YbNiPtAs2 (P4/mmm)

This crystal was derived from YbNi2P2 (I4/mmm) by replacing P by As, then making a 2 + 2 superlattice of Ni and Pt (001) planes.

Our DFT code relaxed the cell in r2SCAN, with our DFT code's soft PAW datasets, plane waves to 500 eV, Gaussian smearing of 0.1 eV. That geometry also served for the hybrid HSE06 (our DFT code). A copy was also relaxed with PBEsol (our DFT code) and the machine-learned potential PET-OMat-S.

Computing times, on virtual CPUs of a shared AMD EPYC server
Method | k-points | One run
r2SCAN (our DFT code) | 8×8×2 | 2 min on 6 CPUs
r2SCAN (VASP) | 8×8×2 | not given
PBEsol (our DFT code) | 8×8×2 | 77 s on 4 CPUs
MS-B86bl (VASP) | 8×8×2 | not given
HSE06 (our DFT code) | 8×8×2 | 5.1 min on 16 CPUs
HSEsol (our DFT code) | 8×8×2 | 5.4 min on 16 CPUs
PET-OMat-S | n/a | under 1 s on 1 CPU
One run is the wall time to compute the 20-atom cell from scratch, at fixed geometry with those k-points, plus any analysis of its bands, orbitals and charges, which differs between methods.

A machine-learned potential finds that this structure, once disturbed, distorts and gains at least 75 meV per atom. The properties listed below are for a state with no moment on Ni. HSE06 tends to make a metal's bands too wide and its moments too large, so a GGA is often nearer to measurement. The density of states is a broadened average over interpolated bands, and can be 20% or more from the value at the Fermi level itself. A review of the runs doubts the density of states from PBEsol (our DFT code) and r2SCAN (our DFT code), as the average over energy may be far from the value at the Fermi level itself, and can even change the other way.

Property | r2SCAN | HSE06 | PBEsol | PET-OMat-S
Formation energy (eV/atom) | −0.717 | n/a | −0.669 | −0.622
Volume per atom (Å³) | 17.49 | n/a | 17.08 | 17.35
Density of states within 0.4 eV of E_F (states/eV per atom) | 2.03 | 0.38 | 2.08 | n/a

It has no band gap in r2SCAN. It has none in HSE06 or HSEsol either. In VASP, r2SCAN gives a formation energy of −0.783 eV/atom and a density of states within 0.4 eV of E_F of 0.52 states/eV per atom.

At 0 K, PET-OMat-S finds it unstable, with imaginary vibration at the zone centre (down to 47i cm⁻¹).

The crystal is tetragonal, P4/mmm (No. 123), with a = 4.164 Å, c = 20.172 Å. Its sites are As 2g (0, 0, 0.0622), 2g (0, 0, 0.4369), 2h (1/2, 1/2, 0.2029), 2h (1/2, 1/2, 0.3279); Pt 4i (0, 1/2, 0.1342); Ni 4i (0, 1/2, 0.3819); Yb 2g (0, 0, 0.2621), 1c (1/2, 1/2, 0), 1d (1/2, 1/2, 1/2).